Relaxed structures: Ag2ScBO4

In Ag2ScBO4, every Ag atom was replaced by Li, Na, K or Au. Each began in the structure of Ag2ScBO4, and the atoms and the lattice relaxed within its symmetry.

Ag2ScBO4 (I-4), relaxed in optPBE-vdW (VASP):
{"group": "I-4", "cell": {"a": 4.893, "c": 8.377}, "sites": [["Ag", "2a", 0, 0, 0], ["Ag", "2d", 0, 0.5, 0.75], ["B", "2c", 0, 0.5, 0.25], ["O", "8g", 0.1379, 0.2932, 0.3543], ["Sc", "2b", 0, 0, 0.5]]}

Li2ScBO4 (I-4), relaxed in PBEsol (our DFT code):
{"group": "I-4", "cell": {"a": 4.414, "c": 7.92}, "sites": [["B", "2c", 0, 0.5, 0.25], ["Li", "2a", 0, 0, 0], ["Li", "2d", 0, 0.5, 0.75], ["O", "8g", 0.1944, 0.7009, 0.1426], ["Sc", "2b", 0, 0, 0.5]]}

Li2ScBO4 (I-4), relaxed in optPBE-vdW (VASP):
{"group": "I-4", "cell": {"a": 4.451, "c": 8.021}, "sites": [["B", "2c", 0, 0.5, 0.25], ["Li", "2a", 0, 0, 0], ["Li", "2d", 0, 0.5, 0.75], ["O", "8g", 0.1941, 0.7018, 0.1429], ["Sc", "2b", 0, 0, 0.5]]}

Na2ScBO4 (I-4), relaxed in PBEsol (our DFT code):
{"group": "I-4", "cell": {"a": 4.997, "c": 7.537}, "sites": [["B", "2c", 0, 0.5, 0.25], ["Na", "2a", 0, 0, 0], ["Na", "2d", 0, 0.5, 0.75], ["O", "8g", 0.1459, 0.2983, 0.3607], ["Sc", "2b", 0, 0, 0.5]]}

Na2ScBO4 (I-4), relaxed in optPBE-vdW (VASP):
{"group": "I-4", "cell": {"a": 5.046, "c": 7.578}, "sites": [["B", "2c", 0, 0.5, 0.25], ["Na", "2a", 0, 0, 0], ["Na", "2d", 0, 0.5, 0.75], ["O", "8g", 0.148, 0.2992, 0.3606], ["Sc", "2b", 0, 0, 0.5]]}

K2ScBO4 (I-4), relaxed in PBEsol (our DFT code):
{"group": "I-4", "cell": {"a": 5.405, "c": 7.614}, "sites": [["B", "2c", 0, 0.5, 0.25], ["K", "2a", 0, 0, 0], ["K", "2d", 0, 0.5, 0.75], ["O", "8g", 0.0879, 0.29, 0.3611], ["Sc", "2b", 0, 0, 0.5]]}

K2ScBO4 (I-4), relaxed in optPBE-vdW (VASP):
{"group": "I-4", "cell": {"a": 5.478, "c": 7.666}, "sites": [["B", "2c", 0, 0.5, 0.25], ["K", "2a", 0, 0, 0], ["K", "2d", 0, 0.5, 0.75], ["O", "8g", 0.0877, 0.2905, 0.3611], ["Sc", "2b", 0, 0, 0.5]]}

Au2ScBO4 (I-4), unstable to distortion according to a learned potential, relaxed in PBEsol (our DFT code):
{"group": "I-4", "cell": {"a": 4.741, "c": 8.561}, "sites": [["Au", "2a", 0, 0, 0], ["Au", "2d", 0, 0.5, 0.75], ["B", "2c", 0, 0.5, 0.25], ["O", "8g", 0.1392, 0.2922, 0.3519], ["Sc", "2b", 0, 0, 0.5]]}

Au2ScBO4 (I-4), unstable to distortion according to a learned potential, relaxed in optPBE-vdW (VASP):
{"group": "I-4", "cell": {"a": 4.875, "c": 8.566}, "sites": [["Au", "2a", 0, 0, 0], ["Au", "2d", 0, 0.5, 0.75], ["B", "2c", 0, 0.5, 0.25], ["O", "8g", 0.1322, 0.2923, 0.3526], ["Sc", "2b", 0, 0, 0.5]]}

Au2ScBO4 (I-4), held on the lattice of Ag2ScBO4, relaxed in r2SCAN (our DFT code):
{"group": "I-4", "cell": {"a": 4.834, "c": 8.287}, "sites": [["Au", "2a", 0, 0, 0], ["Au", "2d", 0, 0.5, 0.75], ["B", "2c", 0, 0.5, 0.25], ["O", "8g", 0.1361, 0.2939, 0.3533], ["Sc", "2b", 0, 0, 0.5]]}

Au2ScBO4 (I-4), held on the lattice of Ag2ScBO4, relaxed in PBEsol (our DFT code):
{"group": "I-4", "cell": {"a": 4.763, "c": 8.376}, "sites": [["Au", "2a", 0, 0, 0], ["Au", "2d", 0, 0.5, 0.75], ["B", "2c", 0, 0.5, 0.25], ["O", "8g", 0.1403, 0.2937, 0.3528], ["Sc", "2b", 0, 0, 0.5]]}

Au2ScBO4 (I-4), held on the lattice of Ag2ScBO4, relaxed in optPBE-vdW (VASP):
{"group": "I-4", "cell": {"a": 4.893, "c": 8.377}, "sites": [["Au", "2a", 0, 0, 0], ["Au", "2d", 0, 0.5, 0.75], ["B", "2c", 0, 0.5, 0.25], ["O", "8g", 0.1336, 0.2939, 0.3537], ["Sc", "2b", 0, 0, 0.5]]}
